Relaxed structures: SnGeS2Se2

In SnGeS2Se2, every Ge atom was replaced by Hf or W. Each began in the structure of SnGeS2Se2, and the atoms and the lattice relaxed within its symmetry.

SnGeS2Se2 (P3m1), relaxed in rVV10 (our DFT code):
{"group": "P3m1", "cell": {"a": 3.722, "c": 11.827}, "sites": [["Ge", "1a", 0, 0, 0.4954], ["S", "1b", "1/3", "2/3", 0.3788], ["S", "1b", "1/3", "2/3", 0.8688], ["Se", "1c", "2/3", "1/3", 0.1376], ["Se", "1c", "2/3", "1/3", 0.6227], ["Sn", "1a", 0, 0, 0.9967]]}

SnGeS2Se2 (P3m1), relaxed in optB88-vdW (CP2K):
{"group": "P3m1", "cell": {"a": 3.728, "c": 11.859}, "sites": [["Ge", "1a", 0, 0, 0.4958], ["S", "1b", "1/3", "2/3", 0.3793], ["S", "1b", "1/3", "2/3", 0.8691], ["Se", "1c", "2/3", "1/3", 0.1364], ["Se", "1c", "2/3", "1/3", 0.6224], ["Sn", "1a", 0, 0, 0.997]]}

HfSnS2Se2 (P3m1), relaxed in rVV10 (our DFT code):
{"group": "P3m1", "cell": {"a": 3.777, "c": 12.061}, "sites": [["Hf", "1a", 0, 0, 0.495], ["S", "1b", "1/3", "2/3", 0.3806], ["S", "1b", "1/3", "2/3", 0.8705], ["Se", "1c", "2/3", "1/3", 0.1305], ["Se", "1c", "2/3", "1/3", 0.6293], ["Sn", "1a", 0, 0, 0.994]]}

HfSnS2Se2 (P3m1), relaxed in optB88-vdW (CP2K):
{"group": "P3m1", "cell": {"a": 3.767, "c": 12.103}, "sites": [["Hf", "1a", 0, 0, 0.4959], ["S", "1b", "1/3", "2/3", 0.3828], ["S", "1b", "1/3", "2/3", 0.8699], ["Se", "1c", "2/3", "1/3", 0.1296], ["Se", "1c", "2/3", "1/3", 0.6279], ["Sn", "1a", 0, 0, 0.9938]]}

SnWS2Se2 (P3m1), unstable to distortion according to a learned potential, relaxed in optB88-vdW (CP2K):
{"group": "P3m1", "cell": {"a": 3.608, "c": 12.089}, "sites": [["S", "1b", "1/3", "2/3", 0.3822], ["S", "1b", "1/3", "2/3", 0.8678], ["Se", "1c", "2/3", "1/3", 0.1359], ["Se", "1c", "2/3", "1/3", 0.6248], ["Sn", "1a", 0, 0, 0.9961], ["W", "1a", 0, 0, 0.4931]]}

SnWS2Se2 (P3m1), held on the lattice of SnGeS2Se2, relaxed in rVV10 (our DFT code):
{"group": "P3m1", "cell": {"a": 3.723, "c": 11.819}, "sites": [["S", "1b", "1/3", "2/3", 0.3834], ["S", "1b", "1/3", "2/3", 0.8671], ["Se", "1c", "2/3", "1/3", 0.1362], ["Se", "1c", "2/3", "1/3", 0.6249], ["Sn", "1a", 0, 0, 0.9953], ["W", "1a", 0, 0, 0.493]]}

SnWS2Se2 (P3m1), held on the lattice of SnGeS2Se2, relaxed in optB88-vdW (CP2K):
{"group": "P3m1", "cell": {"a": 3.729, "c": 11.851}, "sites": [["S", "1b", "1/3", "2/3", 0.3857], ["S", "1b", "1/3", "2/3", 0.8674], ["Se", "1c", "2/3", "1/3", 0.1352], ["Se", "1c", "2/3", "1/3", 0.6232], ["Sn", "1a", 0, 0, 0.9954], ["W", "1a", 0, 0, 0.4931]]}
